Relaxed structures from a DFT study of B on O's site in SiO2 (P3221)

They can include metastable forms and reference structures, such as a clean host or a free molecule. Learned potentials proposed many of the starting structures, and made any amorphous part.

A periodic cell (BO107Si54, charge -2, atomic moments summing to 0.4 μB), relaxed in r2SCAN:
162
Lattice="7.3794 -4.2605 -10.8317 0 8.521 -10.8317 7.3794 4.2605 10.8317" pbc="T T T"
O 8.741 5.509 -17.424
O 5.766 3.631 -16.964
Si 6.228 2.272 -16.258
O 7.683 2.478 -15.589
O 7.704 6.089 -15.068
Si 11.178 6.241 -14.469
Si 6.202 6.315 -14.475
Si 8.676 1.997 -14.412
O 5.712 4.915 -13.833
O 10.643 4.858 -13.821
O 8.175 0.618 -13.746
O 8.747 3.134 -13.265
O 11.206 7.346 -13.291
O 6.295 7.381 -13.249
Si 4.767 4.309 -12.677
Si 7.224 -0.009 -12.591
Si 9.701 4.278 -12.644
O 6.301 1.151 -11.963
O 8.788 5.437 -11.997
O 3.841 5.384 -11.924
O 5.755 3.681 -11.537
O 10.63 3.651 -11.478
O 3.24 7.914 -11.496
O 8.162 7.939 -11.47
O 13.02 7.906 -11.468
O 8.138 -0.654 -11.433
Si 8.659 -2.054 -10.801
Si 6.226 2.312 -10.839
Si 11.134 2.269 -10.819
Si 3.751 6.548 -10.826
Si 13.552 6.54 -10.8
Si 8.682 6.554 -10.833
O 7.678 2.523 -10.168
O 5.206 6.795 -10.168
O 10.127 6.795 -10.163
O 7.687 -2.613 -9.653
O 5.189 1.86 -9.687
O 7.667 6.04 -9.683
O 10.133 1.795 -9.649
O 12.566 6.021 -9.625
O 2.741 6.087 -9.647
Si 6.167 -2.419 -9.04
Si 8.664 1.987 -8.997
Si 3.742 2.095 -9.025
Si 11.103 6.245 -8.994
Si 1.281 6.31 -9.006
Si 6.219 6.301 -9.019
O 13.018 8.844 -8.613
O 8.181 0.599 -8.375
O 10.556 4.836 -8.429
O 8.193 9.162 -8.388
O 5.711 4.927 -8.338
O 3.259 9.149 -8.344
O 6.298 7.436 -7.877
O 8.72 3.107 -7.826
O 3.85 3.166 -7.815
O 11.139 7.272 -7.752
O 1.344 7.431 -7.839
B 5.911 -1.229 -7.588
Si 12.152 8.459 -7.292
Si 7.206 0.065 -7.15
Si 4.753 4.337 -7.176
Si 9.657 4.258 -7.215
Si 2.268 8.588 -7.194
Si 7.249 8.564 -7.219
O 11.309 9.667 -6.661
O 11.241 1.151 -6.556
O 6.5 1.434 -6.567
O 8.73 5.402 -6.559
O 13.662 5.374 -6.552
O 3.789 5.503 -6.607
O 6.319 9.71 -6.583
Si 4.568 -1.638 -6.252
O 3.31 -0.577 -6.159
O 0.792 3.637 -6.051
O 10.627 3.659 -6.068
O 8.151 7.901 -6.066
O 8.267 -0.451 -5.973
O 3.169 7.965 -5.996
O 5.643 3.802 -5.937
Si 8.689 -1.897 -5.408
Si 1.303 2.254 -5.393
Si 11.137 2.281 -5.408
Si 8.661 6.536 -5.399
Si 3.727 6.578 -5.398
Si 6.253 2.421 -5.346
O 10.183 -1.768 -4.793
O 5.273 -1.611 -4.779
O 2.76 2.516 -4.761
O 12.59 2.529 -4.756
O 10.114 6.737 -4.753
O 5.19 6.801 -4.761
O 7.659 2.72 -4.61
O 5.228 1.799 -4.253
O 10.111 1.811 -4.252
O 12.593 6.059 -4.265
O 2.755 6.024 -4.23
O 7.64 6.055 -4.238
O 5.27 10.285 -4.248
O 10.276 10.097 -4.015
Si 3.761 1.984 -3.604
Si 13.588 2.015 -3.59
Si 6.183 6.284 -3.591
Si 11.142 6.287 -3.603
Si 8.833 10.442 -3.616
Si 8.682 2.068 -3.547
O 3.221 0.614 -2.982
O 13.04 0.642 -2.957
O 8.136 0.668 -2.964
O 5.661 4.884 -2.976
O 10.652 4.884 -2.963
O 7.986 9.153 -3.006
O 3.824 3.104 -2.429
O 13.651 3.145 -2.44
O 6.211 7.354 -2.383
O 11.229 7.372 -2.418
O 8.683 11.612 -2.427
O 8.811 3.121 -2.33
Si 2.271 -0.041 -1.843
Si 7.212 0.02 -1.806
Si 12.098 -0.004 -1.811
Si 4.745 4.261 -1.799
Si 9.758 4.29 -1.756
Si 7.145 8.553 -1.808
O 1.379 1.139 -1.177
O 11.079 1.113 -1.233
O 6.269 1.16 -1.161
O 3.808 5.4 -1.146
O 8.836 5.451 -1.126
O 6.197 9.654 -1.103
O 5.699 3.663 -0.635
O 10.717 3.669 -0.618
O 8.103 7.939 -0.646
Si 11.167 2.222 -0.046
Si 6.219 2.275 0.005
Si 8.69 6.597 0.006
O 12.685 2.278 0.443
O 7.687 2.495 0.625
O 2.745 2.488 0.668
O 5.218 6.745 0.652
O 10.123 6.927 0.667
O 7.639 11.031 0.664
O 10.162 1.791 1.147
O 5.22 1.781 1.174
O 7.692 6.039 1.155
Si 3.761 2.01 1.826
Si 8.706 2.025 1.794
Si 6.237 6.258 1.807
O 10.523 4.984 2.381
O 5.728 4.881 2.471
O 8.172 9.175 2.479
O 8.736 3.168 2.925
O 3.859 3.131 2.986
O 6.307 7.386 2.961
Si 4.801 4.26 3.647
Si 9.688 4.291 3.589
Si 7.238 8.523 3.623
O 8.731 5.394 4.284
O 5.738 3.66 4.814
Si 6.32 2.283 5.454
O 7.779 2.495 6.05
O 7.669 6.043 6.605

A periodic cell (BO107Si54, atomic moments summing to 0.5 μB), relaxed in r2SCAN:
162
Lattice="7.3794 -4.2605 -10.8317 0 8.521 -10.8317 7.3794 4.2605 10.8317" pbc="T T T"
O 8.712 5.482 -17.44
O 5.667 3.612 -16.876
Si 6.212 2.243 -16.222
O 7.665 2.491 -15.571
O 7.704 6.028 -15.071
Si 6.228 6.239 -14.454
Si 11.158 6.206 -14.453
Si 8.667 1.971 -14.412
O 8.142 0.586 -13.773
O 10.611 4.829 -13.819
O 5.709 4.865 -13.789
O 11.204 7.316 -13.283
O 6.26 7.384 -13.313
O 8.749 3.076 -13.236
Si 7.196 -0.032 -12.611
Si 9.682 4.241 -12.632
Si 4.765 4.254 -12.626
O 6.268 1.123 -11.972
O 3.827 5.398 -11.985
O 8.739 5.394 -12.014
O 5.699 3.632 -11.462
O 10.631 3.66 -11.458
O 3.246 7.909 -11.487
O 8.13 7.889 -11.496
O 13.034 7.896 -11.47
O 8.101 -0.668 -11.434
Si 6.228 2.252 -10.815
Si 3.754 6.529 -10.83
Si 8.663 6.511 -10.849
Si 13.577 6.518 -10.826
O 7.699 2.48 -10.198
O 10.124 6.739 -10.204
O 5.217 6.763 -10.195
O 7.67 -2.711 -9.739
O 10.164 1.774 -9.653
O 7.669 6.007 -9.678
O 12.574 5.988 -9.673
O 2.745 6.052 -9.66
O 5.238 1.774 -9.625
Si 6.179 -2.525 -9.116
Si 3.783 2.022 -8.974
Si 8.697 1.989 -9.022
Si 11.107 6.198 -9.04
Si 1.286 6.28 -9.011
Si 6.214 6.255 -9.031
O 13.04 8.839 -8.506
O 8.208 0.603 -8.365
O 10.588 4.801 -8.43
O 5.677 4.881 -8.383
O 3.233 9.132 -8.362
O 8.158 9.127 -8.394
O 6.287 7.369 -7.863
O 3.854 3.119 -7.786
O 8.726 3.096 -7.846
O 11.128 7.254 -7.811
O 1.336 7.399 -7.843
B 6.018 -1.183 -7.737
Si 9.668 4.24 -7.224
Si 4.743 4.325 -7.186
Si 12.105 8.405 -7.248
Si 7.225 8.514 -7.227
Si 2.262 8.557 -7.204
Si 7.265 0.144 -7.116
O 11.196 1.134 -6.563
O 6.482 1.444 -6.566
O 8.746 5.401 -6.59
O 13.667 5.39 -6.557
O 3.78 5.488 -6.614
O 11.213 9.61 -6.645
O 6.285 9.66 -6.595
O 3.221 -0.67 -6.053
O 0.781 3.629 -6.052
O 10.613 3.643 -6.056
O 8.161 7.901 -6.061
O 8.199 -0.52 -5.953
O 5.665 3.828 -5.95
O 3.167 7.956 -6.003
Si 3.772 -2.064 -5.461
Si 8.695 -1.956 -5.399
Si 1.301 2.246 -5.408
Si 11.129 2.261 -5.405
Si 8.677 6.514 -5.42
Si 3.721 6.562 -5.403
Si 6.265 2.459 -5.343
O 5.24 -1.838 -4.825
O 10.177 -1.795 -4.793
O 2.759 2.496 -4.769
O 12.593 2.486 -4.772
O 10.132 6.739 -4.762
O 5.188 6.789 -4.766
O 7.69 2.7 -4.638
O 5.245 1.822 -4.262
O 7.657 6.029 -4.264
O 10.16 10.209 -4.287
O 10.12 1.78 -4.236
O 2.742 6.006 -4.242
O 12.595 6 -4.224
O 5.248 10.242 -4.244
Si 3.779 2.008 -3.616
Si 8.685 2.041 -3.551
Si 13.59 1.977 -3.608
Si 11.133 6.247 -3.593
Si 6.2 6.269 -3.615
Si 8.709 10.482 -3.635
O 3.293 0.598 -3.002
O 8.124 0.64 -2.981
O 13.06 0.589 -2.978
O 5.681 4.883 -2.974
O 8.17 9.116 -2.968
O 10.616 4.865 -2.946
O 8.797 11.615 -2.487
O 3.817 3.116 -2.438
O 13.643 3.092 -2.44
O 6.29 7.372 -2.435
O 11.202 7.373 -2.435
O 8.783 3.089 -2.328
Si 2.338 -0.009 -1.848
Si 7.195 0.001 -1.823
Si 12.11 -0.031 -1.826
Si 4.752 4.266 -1.804
Si 7.231 8.517 -1.797
Si 9.714 4.265 -1.748
O 1.396 1.15 -1.245
O 6.261 1.141 -1.168
O 11.114 1.101 -1.243
O 3.825 5.418 -1.163
O 6.295 9.671 -1.169
O 8.79 5.419 -1.114
O 5.689 3.649 -0.639
O 10.668 3.644 -0.602
O 8.161 7.912 -0.618
Si 11.12 2.197 -0.052
Si 1.276 2.194 -0.015
Si 6.203 2.259 -0.003
Si 3.777 6.533 0.008
Si 8.702 6.543 0.042
O 12.626 2.298 0.504
O 7.666 2.487 0.635
O 5.244 6.755 0.638
O 2.72 2.469 0.651
O 10.155 6.793 0.7
O 7.654 11.022 0.654
O 10.13 1.723 1.133
O 5.198 1.761 1.16
O 7.699 6.026 1.199
Si 3.741 1.992 1.808
Si 8.679 1.985 1.788
Si 6.228 6.256 1.82
O 5.697 4.876 2.463
O 10.652 4.885 2.482
O 8.158 9.15 2.463
O 8.762 3.115 2.938
O 3.82 3.116 2.967
O 6.283 7.377 2.981
Si 9.691 4.243 3.615
Si 4.755 4.254 3.622
Si 7.225 8.516 3.622
O 8.754 5.384 4.261
O 5.687 3.627 4.787
Si 6.231 2.243 5.414
O 7.7 2.47 6.038
O 7.672 6.004 6.583

A periodic cell (BO107Si54, charge +2, atomic moments summing to 0.6 μB), relaxed in r2SCAN:
162
Lattice="7.3794 -4.2605 -10.8317 0 8.521 -10.8317 7.3794 4.2605 10.8317" pbc="T T T"
O 8.676 5.337 -17.493
O 5.778 3.707 -17.08
Si 6.255 2.347 -16.35
Si 3.708 6.437 -16.007
O 7.685 2.642 -15.664
O 5.144 6.578 -15.331
O 7.618 5.912 -15.113
Si 10.99 6.23 -14.641
Si 8.656 2.063 -14.511
Si 6.268 6.126 -14.269
O 8.087 0.643 -13.999
O 10.459 4.855 -13.975
O 5.872 4.73 -13.546
O 11.199 7.287 -13.443
O 8.696 3.073 -13.243
O 6.389 7.29 -13.161
Si 7.308 -0.107 -12.821
Si 9.649 4.269 -12.703
Si 4.767 4.135 -12.531
O 6.315 0.945 -12.045
O 8.736 5.418 -12.029
O 3.873 5.316 -11.932
O 8.336 -0.614 -11.691
O 10.642 3.696 -11.556
O 13.058 7.832 -11.621
O 3.259 7.837 -11.478
O 8.293 7.961 -11.471
O 5.487 3.349 -11.27
Si 6.331 2.048 -10.902
Si 8.768 6.543 -10.864
Si 8.71 -1.878 -10.768
Si 3.807 6.484 -10.806
O 10.257 6.712 -10.288
O 7.72 2.396 -10.23
O 5.276 6.713 -10.186
O 10.211 1.817 -9.705
O 7.777 6.091 -9.667
O 5.388 1.352 -9.58
O 2.81 5.972 -9.645
O 12.732 6.116 -9.625
O 7.64 -1.896 -9.515
Si 6.063 -1.85 -9.204
Si 1.321 6.246 -9.088
Si 11.269 6.466 -9.06
Si 3.908 2.006 -8.971
Si 8.8 2.15 -9.037
Si 6.326 6.344 -9.017
B 5.374 0.108 -8.665
O 3.209 9.134 -8.449
O 5.878 4.982 -8.259
O 8.363 9.204 -8.332
O 3.94 0.474 -8.176
O 8.243 0.889 -8.17
O 11.374 7.837 -8.214
O 8.857 3.432 -8.09
O 10.784 5.244 -8.142
O 5.668 -2.862 -8.032
O 4.093 3.165 -7.935
O 1.387 7.322 -7.886
O 6.359 7.543 -7.942
Si 2.301 8.499 -7.271
Si 7.114 0.281 -7.214
Si 4.875 4.39 -7.158
Si 9.731 4.469 -7.211
Si 7.298 8.648 -7.243
Si 12.179 8.792 -7.219
O 11.145 1.207 -6.692
O 6.398 9.874 -6.725
O 13.742 5.421 -6.603
O 3.832 5.474 -6.612
O 8.691 5.508 -6.558
O 6.198 1.321 -6.426
O 11.09 9.605 -6.354
O 7.718 -0.836 -6.255
O 0.893 3.656 -6.19
O 10.553 3.69 -6.062
O 3.267 7.96 -6.093
O 8.089 8.004 -5.992
O 3.363 -0.65 -5.872
O 5.643 3.77 -5.887
Si 8.504 -2.075 -5.518
Si 1.407 2.281 -5.547
Si 11.1 2.288 -5.488
Si 3.772 6.588 -5.422
Si 8.633 6.616 -5.383
Si 6.147 2.404 -5.205
O 9.942 -1.678 -4.895
O 12.569 2.482 -4.855
O 10.115 6.858 -4.794
O 2.748 2.551 -4.706
O 7.644 2.579 -4.676
O 5.22 6.789 -4.74
O 5.028 10.215 -4.521
O 12.593 6.149 -4.366
O 10.102 1.732 -4.344
O 2.747 6.089 -4.283
O 7.68 6.059 -4.207
O 5.158 1.807 -4.084
O 9.996 10.332 -4.083
Si 13.645 1.875 -3.815
Si 11.14 6.293 -3.689
Si 8.698 1.975 -3.605
Si 6.207 6.233 -3.58
Si 3.667 2.031 -3.48
Si 8.519 10.547 -3.488
O 13.126 0.501 -3.146
O 10.628 4.878 -3.094
O 8.139 0.582 -3.023
O 5.678 4.81 -3.022
O 8.066 9.108 -2.93
O 3.03 0.693 -2.85
O 13.835 2.95 -2.612
O 8.829 3.051 -2.413
O 11.212 7.326 -2.444
O 3.752 3.144 -2.324
O 6.292 7.26 -2.329
O 8.59 11.65 -2.304
Si 12.156 -0.103 -1.999
Si 9.765 4.244 -1.886
Si 7.288 -0.01 -1.778
Si 4.782 4.264 -1.786
Si 2.188 -0.019 -1.655
Si 7.235 8.425 -1.731
O 11.146 1.052 -1.465
O 8.839 5.344 -1.163
O 3.904 5.461 -1.176
O 6.363 1.139 -1.13
O 6.302 9.548 -1.066
O 1.273 1.041 -0.835
O 10.775 3.623 -0.776
O 5.755 3.647 -0.652
O 8.285 7.834 -0.629
Si 11.151 2.132 -0.286
Si 3.825 6.603 -0.052
Si 6.264 2.27 0.017
Si 8.706 6.423 0.016
Si 6.282 10.79 -0.044
O 12.683 2.186 0.24
O 5.268 6.865 0.62
O 7.762 11.08 0.55
O 7.712 2.534 0.694
O 2.798 2.585 0.672
O 10.184 6.472 0.769
O 10.208 1.713 0.949
O 5.241 1.771 1.162
O 7.68 5.969 1.161
Si 8.826 2.007 1.726
Si 3.789 2.006 1.814
Si 6.216 6.269 1.784
O 8.115 9.116 2.312
O 5.644 4.882 2.372
O 9.144 3.194 2.807
O 3.839 3.084 3.016
O 6.309 7.343 2.987
Si 7.249 8.53 3.543
Si 4.731 4.302 3.576
Si 9.991 4.193 3.692
O 9.195 5.534 4.036
O 5.68 3.772 4.777
Si 6.157 2.339 5.36
O 7.531 2.543 6.18
O 7.663 5.88 6.237

A periodic cell (BO47Si24, charge -3), relaxed in r2SCAN:
72
Lattice="-4.9196 -8.521 0 -9.8392 0 0 0 0 -10.8317" pbc="T T T"
Si -8.583 -6.336 -10.794
O -12.155 -6.189 -10.156
O -9.544 -1.919 -10.247
O -7.196 -6.066 -10.094
Si -5.601 -2.967 -10.057
O -4.865 -7.144 -9.882
O -4.555 -1.677 -9.845
O -9.644 -6.819 -9.684
O -7.059 -2.262 -9.704
O -2.099 -2.677 -9.624
Si -5.855 -6.031 -9.108
Si -8.492 -2.218 -9.063
Si -11.082 -6.544 -9.03
B -5.017 -4.405 -8.995
Si -3.306 -1.885 -8.858
O -2.663 -0.404 -8.583
O -8.925 -3.62 -8.348
O -11.51 -7.86 -8.205
O -10.943 -5.3 -7.988
O -8.609 -1.038 -7.933
O -6.324 -6.831 -7.708
O -3.663 -2.438 -7.371
Si -7.216 -8.086 -7.273
Si -9.96 -4.241 -7.278
Si -4.758 -3.739 -7.318
Si -12.605 -8.46 -7.19
O -8.58 -7.534 -6.558
O -13.492 -7.247 -6.612
O -10.789 -3.036 -6.618
O -6.073 -3.006 -6.595
O -1.546 -0.492 -6.161
O -9.158 -4.996 -6.093
O -4.222 -4.683 -6.061
O -6.916 -0.615 -5.946
Si -3.738 -6.081 -5.49
Si -1.246 -1.927 -5.489
Si -8.723 -6.393 -5.42
Si -6.302 -2.003 -5.388
O -12.106 -5.85 -4.845
O -7.298 -6.19 -4.714
O -2.442 -2.461 -4.555
O -9.772 -1.735 -4.564
O -4.948 -1.655 -4.586
O -7.348 -2.722 -4.396
O -9.784 -6.877 -4.313
O -4.742 -6.597 -4.33
Si -11.254 -6.597 -3.683
Si -3.764 -2.217 -3.657
Si -6.168 -6.471 -3.607
Si -8.687 -2.413 -3.563
O -12.041 -7.916 -3.282
O -9.27 -3.839 -3.052
O -4.171 -3.606 -2.958
O -6.457 -7.855 -2.832
O -6.194 -5.231 -2.579
O -3.406 -1.112 -2.566
O -11.063 -5.6 -2.415
O -8.366 -1.477 -2.326
Si -7.327 -0.259 -1.855
Si -10.13 -4.431 -1.818
Si -5.041 -4.371 -1.813
Si -2.559 -0.025 -1.772
O -8.41 -7.397 -1.163
O -11.026 -3.243 -1.193
O -5.971 -0.6 -1.228
O -4.067 -5.413 -1.09
O -13.286 -7.883 -0.989
O -5.755 -3.348 -0.835
O -9.167 -4.982 -0.652
O -1.719 -0.759 -0.618
Si -13.546 -6.615 -0.056
Si -11.013 -2.14 0

A periodic cell (BO47Si24, charge +1), relaxed in r2SCAN:
72
Lattice="-4.9196 -8.521 0 -9.8392 0 0 0 0 -10.8317" pbc="T T T"
Si -8.388 -6.342 -10.694
O -11.905 -6.133 -10.291
O -4.474 -1.485 -10.338
O -9.272 -1.887 -10.229
O -6.986 -6.003 -9.938
O -4.5 -6.823 -9.661
O -2.001 -2.392 -9.712
O -9.458 -6.751 -9.555
O -6.745 -2.561 -9.381
Si -3.474 -2.053 -9.178
Si -10.954 -6.499 -9.037
Si -5.895 -6.629 -8.866
Si -8.404 -2.268 -8.944
O -4.271 -3.392 -8.716
O -6.432 -8.069 -8.353
O -11.473 -7.832 -8.283
O -8.894 -3.654 -8.309
O -10.967 -5.271 -7.979
Si -5.74 -3.416 -8.028
O -3.498 -1.078 -7.903
O -8.338 -1.139 -7.824
B -5.529 -5.297 -7.41
Si -7.472 -8.502 -7.192
Si -10.015 -4.205 -7.244
Si -12.448 -8.428 -7.149
O -5.959 -2.439 -6.8
O -8.352 -7.256 -6.664
O -10.936 -3.012 -6.679
O -13.561 -7.393 -6.644
O -4.775 -5.184 -6.29
O -9.176 -4.849 -6.035
O -1.759 -0.598 -5.933
O -6.71 -0.295 -5.804
Si -3.891 -6.328 -5.452
Si -8.652 -6.249 -5.428
Si -1.222 -2.021 -5.397
Si -6.092 -1.723 -5.355
O -12.291 -5.972 -4.781
O -9.611 -1.841 -4.729
O -7.285 -5.952 -4.635
O -4.66 -1.605 -4.641
O -9.787 -6.851 -4.462
O -7.103 -2.513 -4.375
O -2.257 -2.614 -4.306
O -4.822 -6.807 -4.244
Si -11.18 -6.543 -3.706
Si -8.54 -2.364 -3.643
Si -3.658 -2.297 -3.568
Si -6.247 -6.528 -3.546
O -11.628 -7.933 -2.996
O -6.763 -7.943 -3.001
O -8.969 -3.781 -3.008
O -4.286 -3.685 -3.023
O -10.918 -5.463 -2.526
O -8.463 -1.278 -2.444
O -6.079 -5.471 -2.329
O -3.46 -1.318 -2.291
Si -9.886 -4.426 -1.837
Si -5.085 -4.329 -1.775
Si -7.605 -0.072 -1.823
Si -2.516 -0.13 -1.728
O -13.46 -7.452 -1.193
O -10.758 -3.276 -1.111
O -5.95 -3.172 -1.021
O -8.278 -7.582 -0.884
O -1.346 -0.707 -0.773
O -8.919 -5.07 -0.708
O -4.065 -4.93 -0.679
O -6.716 -0.686 -0.588
Si -10.759 -2.073 -0.053
Si -13.4 -6.324 -0.039
Si -5.931 -1.943 -0.003

A periodic cell (BO107Si54, charge +1), relaxed in r2SCAN:
162
Lattice="7.3794 -4.2605 -10.8317 0 8.521 -10.8317 7.3794 4.2605 10.8317" pbc="T T T"
O 8.674 5.293 -17.439
O 5.642 3.621 -16.784
Si 6.203 2.229 -16.191
O 7.664 2.46 -15.558
O 5.056 6.624 -15.372
O 7.538 5.882 -15.083
Si 10.878 6.453 -14.591
Si 8.673 1.993 -14.388
Si 6.154 6.143 -14.299
O 10.392 5.048 -13.96
O 8.148 0.634 -13.692
O 5.745 4.746 -13.594
O 8.741 3.136 -13.248
O 6.318 7.298 -13.186
Si 9.674 4.335 -12.704
Si 7.228 -0.041 -12.554
Si 4.65 4.185 -12.551
O 3.763 5.406 -12.014
O 8.75 5.405 -11.933
O 6.326 1.098 -11.806
O 10.785 3.736 -11.684
O 13.086 7.718 -11.637
O 3.281 7.909 -11.464
O 8.243 7.952 -11.505
O 8.145 -0.709 -11.411
O 5.384 3.515 -11.258
Si 6.287 2.306 -10.765
Si 3.773 6.513 -10.829
Si 8.734 6.577 -10.822
O 7.721 2.857 -10.31
O 5.249 6.701 -10.21
O 10.209 6.794 -10.208
O 10.19 1.981 -9.796
O 7.756 -2.736 -9.725
O 2.787 5.986 -9.666
O 7.738 6.127 -9.63
O 12.652 6.081 -9.591
O 5.493 1.686 -9.315
Si 8.747 2.267 -9.186
Si 1.327 6.24 -9.03
Si 6.265 6.323 -9.012
Si 11.169 6.288 -9.01
Si 6.38 -2.476 -8.911
Si 3.842 2.038 -8.85
O 7.973 0.915 -8.716
O 10.651 4.886 -8.409
O 13.15 8.896 -8.392
O 5.789 4.944 -8.31
O 3.294 9.142 -8.316
O 8.212 9.195 -8.3
O 3.429 0.655 -8.163
Si 6.51 0.797 -8.022
O 8.77 3.21 -7.892
O 6.275 7.472 -7.881
O 3.928 3.23 -7.794
O 1.453 7.312 -7.837
O 11.151 7.356 -7.793
B 6.745 -1.109 -7.485
Si 9.707 4.338 -7.22
Si 2.342 8.484 -7.193
Si 12.157 8.458 -7.189
Si 7.215 8.585 -7.186
Si 4.799 4.441 -7.14
O 6.267 1.713 -6.746
O 11.227 1.223 -6.637
O 13.655 5.416 -6.565
O 8.751 5.486 -6.625
O 3.801 5.577 -6.608
O 6.263 9.73 -6.577
O 11.329 9.735 -6.646
O 7.478 -1.032 -6.344
O 0.78 3.669 -6.059
O 10.595 3.702 -6.033
O 8.104 7.94 -5.996
O 3.229 -0.651 -5.945
O 3.23 7.986 -5.94
O 5.648 3.973 -5.841
Si 8.409 -2.114 -5.493
Si 3.697 -2.085 -5.369
Si 1.294 2.306 -5.374
Si 11.124 2.299 -5.433
Si 6.22 2.544 -5.355
Si 8.668 6.549 -5.41
Si 3.753 6.588 -5.337
O 9.796 -1.547 -4.876
O 10.138 6.734 -4.77
O 2.742 2.549 -4.709
O 12.56 2.552 -4.747
O 7.678 2.656 -4.695
O 5.208 6.787 -4.669
O 9.95 10.091 -4.401
O 4.928 10.462 -4.445
O 10.096 1.739 -4.315
O 5.224 1.827 -4.312
O 7.686 5.989 -4.258
O 2.749 6.011 -4.208
O 12.591 5.973 -4.189
Si 3.782 2.001 -3.599
Si 8.677 1.999 -3.594
Si 13.565 2.033 -3.593
Si 6.244 6.198 -3.572
Si 11.11 6.204 -3.595
Si 8.593 10.451 -3.61
O 8.064 0.605 -3.056
O 3.322 0.57 -3.012
O 13.049 0.632 -2.993
O 5.737 4.782 -2.987
O 10.607 4.815 -2.953
O 8.087 9.084 -2.938
O 11.041 -0.995 -2.556
O 8.853 11.563 -2.471
O 3.857 3.067 -2.385
O 13.632 3.134 -2.401
O 11.128 7.321 -2.421
O 8.859 2.985 -2.324
O 6.365 7.223 -2.327
Si 2.377 -0.043 -1.849
Si 7.233 -0.011 -1.807
Si 12.128 -0.031 -1.843
Si 4.806 4.226 -1.786
Si 9.785 4.163 -1.723
Si 7.289 8.397 -1.72
O 1.436 1.125 -1.259
O 3.905 5.425 -1.191
O 6.305 1.129 -1.142
O 11.34 1.113 -1.035
O 8.846 5.274 -1.028
O 6.344 9.466 -0.989
O 8.366 7.821 -0.652
O 5.737 3.635 -0.607
O 10.806 3.618 -0.587
Si 3.882 6.637 -0.125
Si 1.351 2.154 -0.021
Si 6.263 2.248 0.028
Si 6.26 10.717 0.02
Si 11.276 2.235 0.115
Si 8.813 6.454 0.065
O 2.794 2.428 0.641
O 5.331 6.843 0.557
O 7.719 11.042 0.638
O 7.732 2.482 0.653
O 10.312 6.634 0.712
O 12.698 2.466 0.863
O 5.271 1.755 1.207
O 10.203 1.774 1.229
O 7.777 6.079 1.245
Si 3.801 1.989 1.829
Si 8.734 2.026 1.836
Si 6.262 6.311 1.772
O 5.668 4.925 2.335
O 8.139 9.126 2.426
O 3.833 3.161 2.948
O 8.811 3.2 2.951
O 6.268 7.392 2.975
Si 4.773 4.333 3.542
Si 7.21 8.536 3.612
Si 9.725 4.273 3.715
O 8.79 5.433 4.307
O 5.762 3.756 4.681
Si 6.119 2.351 5.386
O 7.503 2.513 6.188
O 7.649 6.076 6.6

A periodic cell (BO47Si24, charge +1), relaxed in r2SCAN:
72
Lattice="-4.9196 -8.521 0 -9.8392 0 0 0 0 -10.8317" pbc="T T T"
O -7.077 -6.007 -10.297
O -4.614 -7.072 -10.066
O -12.045 -5.942 -10.095
O -4.805 -1.769 -10.103
O -9.799 -1.737 -10.137
O -2.385 -2.718 -9.804
O -7.291 -2.49 -9.768
O -9.548 -6.74 -9.651
Si -5.919 -6.504 -9.275
Si -3.778 -2.411 -9.053
Si -8.71 -2.227 -9.059
Si -11.013 -6.54 -9.002
O -4.511 -3.803 -8.488
O -11.543 -7.952 -8.428
O -6.55 -7.732 -8.386
O -9.172 -3.625 -8.4
B -5.304 -4.872 -8.219
O -3.421 -1.286 -7.929
O -8.566 -1.119 -7.884
O -10.914 -5.501 -7.761
Si -2.5 -0.085 -7.328
Si -7.563 -0.026 -7.259
Si -9.967 -4.33 -7.198
O -13.337 -7.331 -6.588
O -8.378 -7.55 -6.539
O -10.878 -3.286 -6.39
O -8.834 -4.967 -6.208
Si -5.723 -4.769 -6.232
O -1.495 -0.697 -6.222
O -6.628 -0.691 -6.117
O -6.345 -3.321 -6.027
O -4.262 -4.986 -5.558
Si -8.384 -6.332 -5.509
Si -10.909 -2.014 -5.397
Si -13.33 -6.398 -5.269
Si -6.124 -1.925 -5.227
O -6.736 -5.971 -5.065
O -4.568 -1.767 -4.864
O -11.829 -6.138 -4.773
O -9.444 -1.757 -4.769
O -9.276 -6.672 -4.222
O -2.104 -2.333 -4.2
O -4.473 -7.065 -4.147
O -6.988 -2.151 -3.894
Si -10.784 -6.556 -3.6
Si -5.915 -6.585 -3.616
Si -3.601 -2.179 -3.629
Si -8.543 -2.102 -3.473
O -11.273 -7.985 -3.027
O -6.717 -7.822 -3.013
O -8.988 -3.524 -2.867
O -4.074 -3.549 -2.924
O -5.898 -5.35 -2.599
O -10.797 -5.401 -2.485
O -3.692 -1.014 -2.519
O -8.604 -0.906 -2.388
Si -12.353 -8.424 -1.888
Si -7.666 -8.443 -1.827
Si -9.985 -4.198 -1.787
Si -5.056 -4.19 -1.818
O -13.074 -7.064 -1.435
O -11.018 -3.083 -1.255
O -8.571 -7.262 -1.219
O -6.067 -3.104 -1.19
O -6.648 -0.575 -0.653
O -4.203 -4.819 -0.596
O -1.898 -0.629 -0.644
O -9.129 -4.781 -0.548
Si -13.387 -6.218 -0.113
Si -8.584 -6.196 0.001
Si -6.212 -1.99 -0.023
Si -1.361 -2.035 -0.039
